Relaxed structures: HfW2O8

Sheets with different numbers of (0001) layers were taken from layered HfW2O8, stacked as in the bulk. Indices refer to the conventional cell of the ordered crystal (P-3m1). Each sheet stands free in vacuum, and its atoms and in-plane lattice relaxed.

A sheet of HfW2O8 (P-3m1), 1 layer, relaxed in HSE06+D3 (VASP):
11
Lattice="5.8639 0 0 -2.932 5.0783 0 0 0 20.0083" pbc="T T F"
O 0 3.386 6.527
W 0 3.386 8.226
O 0 1.685 8.829
O -1.472 4.236 8.829
O 1.472 4.236 8.829
Hf 0 0 10.004
O 1.46 0.843 11.179
O 4.404 0.843 11.179
O 2.932 3.393 11.179
W 2.932 1.693 11.782
O 2.932 1.693 13.481

A sheet of HfW2O8 (P-3m1), 1 layer, relaxed in rVV10 (our DFT code):
11
Lattice="5.9541 0 0 -2.977 5.1564 0 0 0 20.0083" pbc="T T F"
O 0 3.438 6.494
W 0 3.438 8.215
O 0 1.712 8.814
O -1.494 4.3 8.814
O 1.494 4.3 8.814
Hf 0 0 10.004
O 1.483 0.856 11.195
O 4.471 0.856 11.195
O 2.977 3.444 11.195
W 2.977 1.719 11.794
O 2.977 1.719 13.515

A sheet of HfW2O8 (P-3m1), 1 layer, relaxed in r2SCAN+D3(BJ) (our DFT code):
11
Lattice="5.8869 0 0 -2.9435 5.0982 0 0 0 20.0083" pbc="T T F"
O 0 3.399 6.537
W 0 3.399 8.234
O 0 1.695 8.827
O -1.476 4.251 8.827
O 1.476 4.251 8.827
Hf 0 0 10.004
O 1.468 0.847 11.181
O 4.419 0.847 11.181
O 2.943 3.403 11.181
W 2.943 1.699 11.774
O 2.943 1.699 13.471

A sheet of HfW2O8 (P-3m1), 2 layers, relaxed in HSE06+D3 (VASP):
22
Lattice="5.8508 0 0 -2.9254 5.067 0 0 0 26.2969" pbc="T T F"
O 0 3.378 6.53
W 0 3.378 8.229
O 0 1.677 8.826
O -1.473 4.229 8.826
O 1.473 4.229 8.826
Hf 0 0 10.003
O 1.464 0.845 11.176
O 4.387 0.845 11.176
O 2.925 3.376 11.176
W 2.925 1.689 11.787
O 0 3.378 12.79
O 2.925 1.689 13.507
W 0 3.378 14.51
O 0 1.691 15.121
O -1.461 4.222 15.121
O 1.461 4.222 15.121
Hf 0 0 16.294
O 1.452 0.838 17.471
O 4.399 0.838 17.471
O 2.925 3.39 17.471
W 2.925 1.689 18.068
O 2.925 1.689 19.767

A sheet of HfW2O8 (P-3m1), 2 layers, relaxed in rVV10 (our DFT code):
22
Lattice="5.9473 0 0 -2.9736 5.1505 0 0 0 26.2969" pbc="T T F"
O 0 3.434 6.698
W 0 3.434 8.419
O 0 1.704 9.005
O -1.498 4.298 9.005
O 1.498 4.298 9.005
Hf 0 0 10.192
O 1.488 0.859 11.381
O 4.459 0.859 11.381
O 2.974 3.432 11.381
W 2.974 1.717 11.978
O 0 3.434 12.573
O 2.974 1.717 13.724
W 0 3.434 14.319
O 0 1.719 14.916
O -1.485 4.291 14.916
O 1.485 4.291 14.916
Hf 0 0 16.105
O 1.476 0.852 17.292
O 4.471 0.852 17.292
O 2.974 3.446 17.292
W 2.974 1.717 17.878
O 2.974 1.717 19.599

A sheet of HfW2O8 (P-3m1), 2 layers, relaxed in r2SCAN+D3(BJ) (our DFT code):
22
Lattice="5.8761 0 0 -2.938 5.0888 0 0 0 26.2969" pbc="T T F"
O 0 3.393 6.718
W 0 3.393 8.415
O 0 1.686 8.998
O -1.478 4.246 8.998
O 1.478 4.246 8.998
Hf 0 0 10.173
O 1.473 0.85 11.348
O 4.403 0.85 11.348
O 2.938 3.388 11.348
W 2.938 1.696 11.943
O 0 3.393 12.632
O 2.938 1.696 13.665
W 0 3.393 14.354
O 0 1.701 14.949
O -1.465 4.239 14.949
O 1.465 4.239 14.949
Hf 0 0 16.124
O 1.46 0.843 17.299
O 4.416 0.843 17.299
O 2.938 3.403 17.299
W 2.938 1.696 17.882
O 2.938 1.696 19.578

A sheet of HfW2O8 (P-3m1), 3 layers, relaxed in HSE06+D3 (VASP):
33
Lattice="5.8444 0 0 -2.9222 5.0614 0 0 0 32.5855" pbc="T T F"
O 0 3.374 6.53
W 0 3.374 8.229
O 0 1.674 8.828
O -1.472 4.224 8.828
O 1.472 4.224 8.828
Hf 0 0 10.007
O 1.462 0.844 11.182
O 4.382 0.844 11.182
O 2.922 3.373 11.182
W 2.922 1.687 11.795
O 0 3.374 12.798
O 2.922 1.687 13.515
W 0 3.374 14.517
O 0 1.685 15.121
O -1.463 4.219 15.121
O 1.463 4.219 15.121
Hf 0 0 16.293
O 1.459 0.842 17.464
O 4.385 0.842 17.464
O 2.922 3.377 17.464
W 2.922 1.687 18.068
O 0 3.374 19.07
O 2.922 1.687 19.788
W 0 3.374 20.79
O 0 1.688 21.404
O -1.46 4.217 21.404
O 1.46 4.217 21.404
Hf 0 0 22.579
O 1.45 0.837 23.758
O 4.395 0.837 23.758
O 2.922 3.387 23.758
W 2.922 1.687 24.357
O 2.922 1.687 26.055

A sheet of HfW2O8 (P-3m1), 3 layers, relaxed in rVV10 (our DFT code):
33
Lattice="5.9463 0 0 -2.9731 5.1496 0 0 0 32.5855" pbc="T T F"
O 0 3.433 6.923
W 0 3.433 8.643
O 0 1.704 9.229
O -1.498 4.298 9.229
O 1.498 4.298 9.229
Hf 0 0 10.417
O 1.488 0.859 11.606
O 4.458 0.859 11.606
O 2.973 3.431 11.606
W 2.973 1.717 12.204
O 0 3.433 12.783
O 2.973 1.717 13.951
W 0 3.433 14.529
O 0 1.713 15.11
O -1.49 4.293 15.11
O 1.49 4.293 15.11
Hf 0 0 16.293
O 1.483 0.856 17.476
O 4.463 0.856 17.476
O 2.973 3.437 17.476
W 2.973 1.717 18.057
O 0 3.433 18.635
O 2.973 1.717 19.803
W 0 3.433 20.381
O 0 1.718 20.979
O -1.485 4.291 20.979
O 1.485 4.291 20.979
Hf 0 0 22.169
O 1.476 0.852 23.356
O 4.471 0.852 23.356
O 2.973 3.446 23.356
W 2.973 1.717 23.942
O 2.973 1.717 25.663

A sheet of HfW2O8 (P-3m1), 3 layers, relaxed in r2SCAN+D3(BJ) (our DFT code):
33
Lattice="5.876 0 0 -2.938 5.0887 0 0 0 32.5855" pbc="T T F"
O 0 3.392 6.943
W 0 3.392 8.64
O 0 1.686 9.222
O -1.478 4.246 9.222
O 1.478 4.246 9.222
Hf 0 0 10.397
O 1.473 0.85 11.572
O 4.403 0.85 11.572
O 2.938 3.388 11.572
W 2.938 1.696 12.166
O 0 3.392 12.824
O 2.938 1.696 13.888
W 0 3.392 14.545
O 0 1.695 15.124
O -1.47 4.241 15.124
O 1.47 4.241 15.124
Hf 0 0 16.293
O 1.468 0.848 17.462
O 4.408 0.848 17.462
O 2.938 3.393 17.462
W 2.938 1.696 18.041
O 0 3.392 18.697
O 2.938 1.696 19.762
W 0 3.392 20.419
O 0 1.7 21.013
O -1.465 4.239 21.013
O 1.465 4.239 21.013
Hf 0 0 22.188
O 1.46 0.843 23.364
O 4.416 0.843 23.364
O 2.938 3.403 23.364
W 2.938 1.696 23.945
O 2.938 1.696 25.642
